Relaxed structures: TaZn3

Films of TaZn3 were cut with (0001), (10-10) or (10-11) faces. Each has the bulk's composition, and bare surfaces. Indices refer to the conventional cell of the ordered crystal (P63/mmc). On the hexagonal axes of the simpler crystal in which Zn and Ta aren't told apart, (0001) is of the type {0001}, (10-10) is of the type {10-10} and (10-11) is of the type {10-12}. The in-plane lattice was held at the bulk's, and all atoms relaxed.

TaZn3 (P63/mmc), relaxed in PBEsol:
{"group": "P6_3/mmc", "cell": {"a": 5.483, "c": 8.884}, "sites": [["Ta", "2a", 0, 0, 0], ["Ta", "2c", "1/3", "2/3", 0.25], ["Zn", "6g", 0, 0.5, 0], ["Zn", "6h", 0.1707, 0.3415, 0.75]]}

The (0001) surface of TaZn3 (P63/mmc), 11.1 Å film, relaxed in r2SCAN:
20
Lattice="5.5088 0 0 -2.7544 4.7708 0 0 0 21.8739" pbc="T T F"
Zn 0 1.682 6.173
Zn -1.298 3.93 6.173
Zn 1.298 3.93 6.173
Ta 2.754 1.59 6.672
Ta 0 0 8.289
Zn -1.354 2.399 8.733
Zn 1.354 2.399 8.733
Zn 0 4.744 8.733
Zn 1.357 0.783 10.937
Zn 4.152 0.783 10.937
Ta 0 3.181 10.937
Zn 2.754 3.204 10.937
Zn -1.354 2.399 13.141
Zn 1.354 2.399 13.141
Zn 0 4.744 13.141
Ta 0 0 13.585
Ta 2.754 1.59 15.201
Zn 0 1.682 15.701
Zn -1.298 3.93 15.701
Zn 1.298 3.93 15.701

The (0001) surface of TaZn3 (P63/mmc), 11.1 Å film, relaxed in PBEsol:
20
Lattice="5.4835 0 0 -2.7417 4.7488 0 0 0 21.8739" pbc="T T F"
Zn 0 1.672 6.225
Zn -1.294 3.913 6.225
Zn 1.294 3.913 6.225
Ta 2.742 1.583 6.688
Ta 0 0 8.324
Zn -1.351 2.386 8.747
Zn 1.351 2.386 8.747
Zn 0 4.726 8.747
Zn 1.351 0.78 10.937
Zn 4.132 0.78 10.937
Ta 0 3.166 10.937
Zn 2.742 3.189 10.937
Zn -1.351 2.386 13.127
Zn 1.351 2.386 13.127
Zn 0 4.726 13.127
Ta 0 0 13.55
Ta 2.742 1.583 15.186
Zn 0 1.672 15.649
Zn -1.294 3.913 15.649
Zn 1.294 3.913 15.649

The (10-10) surface of TaZn3 (P63/mmc), 11.9 Å film, relaxed in r2SCAN:
40
Lattice="5.5088 0 0 0 8.9317 0 0 0 24.1274" pbc="T T F"
Zn 1.423 6.699 6.537
Zn 4.086 6.699 6.537
Zn 0 0.049 7.143
Zn 0 4.417 7.143
Ta 2.754 4.541 7.468
Ta 2.754 8.857 7.468
Zn 1.375 2.233 7.717
Zn 4.134 2.233 7.717
Ta 0 6.699 8.878
Zn 2.754 6.699 9.061
Zn 1.342 0.006 9.699
Zn 4.167 0.006 9.699
Zn 1.342 4.46 9.699
Zn 4.167 4.46 9.699
Zn 0 2.233 10.339
Ta 2.754 2.233 10.399
Zn 1.403 6.699 11.3
Zn 4.106 6.699 11.3
Ta 0 0 12.064
Zn 2.754 0 12.064
Ta 0 4.466 12.064
Zn 2.754 4.466 12.064
Zn 1.403 2.233 12.827
Zn 4.106 2.233 12.827
Ta 2.754 6.699 13.728
Zn 0 6.699 13.788
Zn 1.342 4.472 14.429
Zn 4.167 4.472 14.429
Zn 1.342 8.925 14.429
Zn 4.167 8.925 14.429
Zn 2.754 2.233 15.066
Ta 0 2.233 15.249
Zn 1.375 6.699 16.41
Zn 4.134 6.699 16.41
Ta 2.754 0.075 16.659
Ta 2.754 4.391 16.659
Zn 0 4.515 16.984
Zn 0 8.883 16.984
Zn 1.423 2.233 17.591
Zn 4.086 2.233 17.591

The (10-10) surface of TaZn3 (P63/mmc), 11.9 Å film, relaxed in PBEsol:
40
Lattice="5.4835 0 0 0 8.8838 0 0 0 24.1274" pbc="T T F"
Zn 1.415 6.663 6.556
Zn 4.068 6.663 6.556
Zn 0 0.051 7.186
Zn 0 4.391 7.186
Ta 2.742 4.514 7.483
Ta 2.742 8.812 7.483
Zn 1.37 2.221 7.765
Zn 4.113 2.221 7.765
Ta 0 6.663 8.888
Zn 2.742 6.663 9.067
Zn 1.339 0.005 9.709
Zn 4.145 0.005 9.709
Zn 1.339 4.436 9.709
Zn 4.145 4.436 9.709
Zn 0 2.221 10.34
Ta 2.742 2.221 10.417
Zn 1.395 6.663 11.301
Zn 4.089 6.663 11.301
Ta 0 0 12.064
Zn 2.742 0 12.064
Ta 0 4.442 12.064
Zn 2.742 4.442 12.064
Zn 1.395 2.221 12.826
Zn 4.089 2.221 12.826
Ta 2.742 6.663 13.711
Zn 0 6.663 13.787
Zn 1.339 4.447 14.419
Zn 4.145 4.447 14.419
Zn 1.339 8.878 14.419
Zn 4.145 8.878 14.419
Zn 2.742 2.221 15.061
Ta 0 2.221 15.239
Zn 1.37 6.663 16.363
Zn 4.113 6.663 16.363
Ta 2.742 0.072 16.645
Ta 2.742 4.37 16.645
Zn 0 4.493 16.941
Zn 0 8.833 16.941
Zn 1.415 2.221 17.572
Zn 4.068 2.221 17.572

The (10-11) surface of TaZn3 (P63/mmc), 9.4 Å film, relaxed in r2SCAN:
36
Lattice="5.5088 0 0 -2.7544 10.126 0 0 0 21.3784" pbc="T T F"
Zn 2.754 9.203 6.267
Zn 1.421 1.11 6.573
Zn 4.088 1.11 6.573
Zn 0 6.148 6.589
Ta 2.754 6.618 6.643
Ta 0 8.831 6.864
Zn 1.451 4.492 7.955
Zn 4.058 4.492 7.955
Zn 0 2.321 8.425
Ta 2.754 2.184 8.695
Zn -1.36 7.34 8.673
Zn 1.36 7.34 8.673
Zn -1.434 9.996 8.931
Zn 1.434 9.996 8.931
Zn 0 5.649 10.165
Ta 2.754 5.714 10.341
Zn 1.377 3.385 10.689
Zn 4.132 3.385 10.689
Ta 0 8.448 10.689
Zn 2.754 8.448 10.689
Ta 0 1.056 11.037
Zn 2.754 1.121 11.213
Zn -1.434 6.9 12.448
Zn 1.434 6.9 12.448
Ta 0 4.586 12.683
Zn -1.36 9.556 12.706
Zn 1.36 9.556 12.706
Zn 2.754 4.449 12.954
Zn 1.303 2.278 13.423
Zn 4.206 2.278 13.423
Ta 0 8.065 14.514
Ta 0 0.152 14.736
Zn 2.754 0.622 14.789
Zn -1.333 5.66 14.805
Zn 1.333 5.66 14.805
Zn 2.754 7.693 15.111

The (10-11) surface of TaZn3 (P63/mmc), 9.4 Å film, relaxed in PBEsol:
36
Lattice="5.4835 0 0 -2.7417 10.0734 0 0 0 21.3784" pbc="T T F"
Zn 2.742 9.132 6.347
Zn 1.412 1.107 6.596
Zn 4.071 1.107 6.596
Zn 0 6.119 6.632
Ta 2.742 6.552 6.658
Ta 0 8.786 6.888
Zn 1.442 4.461 7.981
Zn 4.041 4.461 7.981
Zn 0 2.307 8.45
Ta 2.742 2.169 8.708
Zn -1.361 7.302 8.681
Zn 1.361 7.302 8.681
Zn -1.429 9.943 8.937
Zn 1.429 9.943 8.937
Zn 0 5.622 10.166
Ta 2.742 5.682 10.344
Zn 1.371 3.367 10.689
Zn 4.113 3.367 10.689
Ta 0 8.404 10.689
Zn 2.742 8.404 10.689
Ta 0 1.053 11.034
Zn 2.742 1.113 11.212
Zn -1.429 6.866 12.441
Zn 1.429 6.866 12.441
Ta 0 4.566 12.67
Zn -1.361 9.506 12.698
Zn 1.361 9.506 12.698
Zn 2.742 4.428 12.929
Zn 1.299 2.274 13.397
Zn 4.184 2.274 13.397
Ta 0 8.022 14.49
Ta 0 0.183 14.72
Zn 2.742 0.616 14.746
Zn -1.33 5.628 14.782
Zn 1.33 5.628 14.782
Zn 2.742 7.677 15.031
